Computed properties of Fe2PdNi9 (Cmmm)

Fe2PdNi9 was modelled from Fe2PtNi9 (Cmmm; itself made from Ni3Fe by substitution) by replacing Pt by Pd.

VASP relaxed the cell in PBEsol, with PBE PAW potentials (Fe, Ni, Pd), a 500 eV cutoff, Gaussian smearing of 0.1 eV. That geometry also served for TPSS (VASP) and all-electron LDA (FLEUR). A copy was also relaxed with the machine-learned potential MACE-MPA-0.

Computing times, on virtual CPUs of a shared Intel Xeon server
Method | k-points | One run
PBEsol (VASP) | 6×6×8 | not given
LDA (FLEUR) | 6×6×8 | 16 min on 8 CPUs
TPSS (VASP) | 6×6×8 | not given
MACE-MPA-0 | n/a | under 1 s on 1 CPU
One run is the wall time to compute the 12-atom cell from scratch, at fixed geometry with those k-points, plus any analysis of its bands, orbitals and charges, which differs between methods.

The density of states is a broadened average over interpolated bands, and can be 20% or more from the value at the Fermi level itself. The spins were started parallel, and another order may lie lower.

The crystal is orthorhombic (Cmmm). Its primitive cell in extended XYZ format, in Å:
12
Lattice="2.4987 -7.4958 0 2.4987 7.4958 0 0 0 3.497" pbc="T T T"
Fe 2.499 -2.497 0
Fe 2.499 2.497 0
Ni 2.499 0 0
Ni 1.28 -1.311 1.748
Ni 3.717 -1.311 1.748
Ni 2.499 -4.939 0
Ni 3.717 1.311 1.748
Ni 1.28 1.311 1.748
Ni 2.499 4.939 0
Ni 1.249 3.748 1.748
Ni 1.249 -3.748 1.748
Pd 0 0 0

Property | Method and value
Formation energy (eV/atom) | PBEsol gives −0.040, MACE-MPA-0 gives −0.041
Spin moment per atom (μB) | PBEsol gives 0.95, TPSS gives 0.97, LDA gives 0.92
Volume per atom (Å³) | PBEsol gives 10.92, MACE-MPA-0 gives 11.50
Bulk modulus (GPa) | MACE-MPA-0 gives 202
Density of states within 0.4 eV of E_F (states/eV per atom) | PBEsol gives 1.05, TPSS gives 0.96, LDA gives 1.15

It has no band gap in PBEsol, and the states at the Fermi level are mainly Ni d.

At 0 K, MACE-MPA-0 finds no imaginary vibration in a supercell of 24 atoms.